Relaxed structures: SrAgCrTe3

Films of SrAgCrTe3 with (010) faces were cut to different thicknesses. Each has the bulk's composition, and bare surfaces. Indices refer to the conventional cell of the ordered crystal (P21/m). The in-plane lattice was held at the bulk's, and all atoms relaxed.

The (010) surface of SrAgCrTe3 (P21/m), 4.2 Å film, spin-polarized, relaxed in r2SCAN:
12
Lattice="9.7302 0.0189 0 -2.1145 8.0551 0 0 0 15.1019" pbc="T T F"
Te 3.717 3.464 5.851
Te 3.971 7.679 5.883
Ag 8.565 0.081 6.85
Cr 4.986 5.522 6.979
Sr 1.418 5.739 7.203
Te 7.676 5.633 7.309
Te -0.06 2.441 7.793
Sr 6.198 2.335 7.899
Cr 2.63 2.552 8.123
Ag -0.949 7.993 8.252
Te 3.644 0.395 9.219
Te 3.898 4.61 9.251

The (010) surface of SrAgCrTe3 (P21/m), 4.2 Å film, spin-polarized, relaxed in PBEsol:
12
Lattice="9.7355 0.0001 0 -2.1303 7.6193 0 0 0 15.1019" pbc="T T F"
Te 3.988 7.33 5.846
Te 3.721 3.149 5.919
Ag 8.557 0.126 6.88
Cr 4.991 5.214 6.919
Sr 1.433 5.431 7.071
Te 7.635 5.236 7.174
Te -0.03 2.383 7.928
Sr 6.172 2.188 8.031
Cr 2.614 2.406 8.183
Ag -0.952 7.494 8.222
Te 3.885 4.471 9.183
Te 3.617 0.289 9.256

The (010) surface of SrAgCrTe3 (P21/m), 6.3 Å film, spin-polarized, relaxed in r2SCAN:
18
Lattice="9.7302 0.0189 0 -2.1145 8.0551 0 0 0 17.2038" pbc="T T F"
Te 0.292 2.337 5.897
Te 5.192 3.56 6.368
Sr 0.552 5.812 6.479
Te 4.216 6.997 6.484
Cr 2.849 2.477 6.882
Ag 6.771 8.032 6.869
Te 3.211 0.381 8.602
Sr 6.342 1.495 8.602
Ag 0.382 1.891 8.602
Te 2.512 4.48 8.602
Cr 5.014 5.339 8.602
Te 7.745 5.989 8.602
Cr 2.849 2.477 10.322
Ag 6.771 8.032 10.334
Sr 0.552 5.812 10.724
Te 4.216 6.997 10.72
Te 5.192 3.56 10.836
Te 0.292 2.337 11.307

The (010) surface of SrAgCrTe3 (P21/m), 6.3 Å film, spin-polarized, relaxed in PBEsol:
18
Lattice="9.7355 0.0001 0 -2.1303 7.6193 0 0 0 17.2038" pbc="T T F"
Te 0.354 2.005 5.923
Te 5.037 3.511 6.325
Sr 0.526 5.464 6.467
Te 4.09 6.82 6.574
Cr 2.837 2.315 6.913
Ag 6.716 7.392 7.068
Te 3.366 0.348 8.602
Ag 0.564 1.684 8.602
Sr 6.473 1.768 8.602
Te 2.541 4.285 8.602
Cr 4.983 5.226 8.602
Te 7.797 5.305 8.602
Ag 6.716 7.392 10.136
Cr 2.837 2.315 10.291
Te 4.09 6.82 10.63
Sr 0.526 5.464 10.736
Te 5.037 3.511 10.879
Te 0.354 2.005 11.281
